Relaxed structures: Pb2SSe

Films of Pb2SSe with (11-20) faces were cut to different thicknesses. Each has the bulk's composition, and bare surfaces. Indices refer to the conventional cell of the ordered crystal (R-3m). On the cubic axes of the simpler crystal in which S and Se aren't told apart, (11-20) is of the type {110}. The in-plane lattice was held at the bulk's, and all atoms relaxed.

Pb2SSe (R-3m), relaxed in PBE (VASP):
{"group": "R-3m", "cell": {"a": 4.321, "c": 21.173}, "sites": [["Pb", "6c", 0, 0, 0.2468], ["S", "3b", 0, 0, 0.5], ["Se", "3a", 0, 0, 0]]}

The (11-20) surface of Pb2SSe (R-3m), 4.3 Å film, relaxed in PBE (VASP):
8
Lattice="7.4854 -0.0009 0 -2.4942 7.0575 0 0 0 15.1605" pbc="T T F"
Pb 6.187 3.339 6.601
Pb 1.3 6.776 6.601
Se 1.248 1.529 6.675
S 3.743 5.057 6.904
S 4.99 1.529 8.257
Se 0.001 5.058 8.486
Pb 2.547 3.247 8.56
Pb 4.94 6.868 8.56

The (11-20) surface of Pb2SSe (R-3m), 6.5 Å film, relaxed in PBE (VASP):
12
Lattice="7.4854 -0.0009 0 -2.4942 7.0575 0 0 0 17.3211" pbc="T T F"
Se 1.248 1.529 6.503
Pb 6.063 3.325 6.623
Pb 1.424 6.789 6.623
S 3.743 5.057 6.693
S 4.99 1.529 8.661
Pb 2.465 3.216 8.661
Se 0.001 5.058 8.661
Pb 5.022 6.899 8.661
S 3.743 5.057 10.628
Pb 6.063 3.325 10.698
Pb 1.424 6.789 10.698
Se 1.248 1.529 10.818

The (11-20) surface of Pb2SSe (R-3m), 8.6 Å film, relaxed in PBE (VASP):
16
Lattice="7.4854 -0.0009 0 -2.4942 7.0575 0 0 0 19.4816" pbc="T T F"
Se 1.248 1.529 6.49
Pb 6.155 3.309 6.509
Pb 1.332 6.806 6.509
S 3.743 5.057 6.681
S 4.99 1.529 8.255
Pb 2.535 3.259 8.408
Se 0.001 5.058 8.374
Pb 4.952 6.856 8.408
Se 1.248 1.529 11.108
Pb 6.199 3.327 11.073
Pb 1.288 6.788 11.073
S 3.743 5.057 11.226
S 4.99 1.529 12.8
Pb 2.579 3.278 12.973
Se 0.001 5.058 12.992
Pb 4.908 6.837 12.973

The (11-20) surface of Pb2SSe (R-3m), 10.8 Å film, relaxed in PBE (VASP):
20
Lattice="7.4854 -0.0009 0 -2.4942 7.0575 0 0 0 21.6422" pbc="T T F"
Se 1.248 1.529 6.486
Pb 6.147 3.292 6.644
Pb 1.34 6.823 6.644
S 3.743 5.057 6.656
S 4.99 1.529 8.521
Pb 2.528 3.276 8.528
Pb 4.959 6.839 8.528
Se 0.001 5.058 8.596
Se 1.248 1.529 10.821
Pb 6.141 3.303 10.821
S 3.743 5.057 10.821
Pb 1.345 6.812 10.821
Se 0.001 5.058 13.046
S 4.99 1.529 13.121
Pb 2.528 3.276 13.114
Pb 4.959 6.839 13.114
Pb 6.147 3.292 14.998
S 3.743 5.057 14.986
Pb 1.34 6.823 14.998
Se 1.248 1.529 15.156
